Computed properties of Co2Ni2SiGe3 (P1)

This crystal was derived from Ni4SiGe3 (Pm; itself made from NiGe by substitution) by making a 2 + 2 superlattice of Ni and Co (010) planes (on the ordered crystal's own axes).

We optimised the atoms and lattice with plane-wave PBE in GPAW. For comparison we relaxed it with the machine-learned potential PET-OMat-S and r2SCAN (our DFT code).

Computing times, on virtual CPUs of a shared Intel Xeon (Granite Rapids) server
Method | k-points | One run
PBE (GPAW) | 6×6×5 | 7.6 min on 8 CPUs
r2SCAN (our DFT code) | 6×6×5 | not given
PET-OMat-S | n/a | under 1 s on 1 CPU
One run is the wall time to compute the 16-atom cell from scratch, at fixed geometry with those k-points, plus any analysis of its bands, orbitals and charges, which differs between methods.

The density of states is a broadened average over interpolated bands, and can be 20% or more from the value at the Fermi level itself. The properties listed below are for a state with no moment on Co or Ni.

The crystal is triclinic, P1 (No. 1), with a = 5.357 Å, b = 5.959 Å, c = 6.573 Å, α = 90.0°, β = 89.9°, γ = 89.9°. Its sites are Si (0.809, 0.568, 0.994), (0.810, 0.584, 0.505); Co (0.499, 0.308, 0.997), (0.511, 0.693, 0.753), (0.993, 0.200, 0.998), (0.999, 0.796, 0.754); Ni (0.503, 0.316, 0.504), (0.514, 0.687, 0.246), (0.995, 0.197, 0.503), (0.995, 0.799, 0.245); Ge (0.306, 0.928, 0.997), (0.307, 0.915, 0.502), (0.691, 0.072, 0.754), (0.689, 0.084, 0.248), (0.190, 0.430, 0.754), (0.188, 0.422, 0.248).

Property | PBE | PET-OMat-S | r2SCAN
Formation energy (eV/atom) | −0.330 | −0.316 | −0.247
Volume per atom (Å³) | 13.11 | 13.07 | 12.71
Bulk modulus (GPa) | n/a | 153 | n/a
Density of states within 0.4 eV of E_F (states/eV per atom) | 0.40 | n/a | 0.32

It has no band gap in PBE, and the states at the Fermi level are mainly Co d and Ni d.

At 0 K, PET-OMat-S finds no imaginary vibration in a supercell of 32 atoms.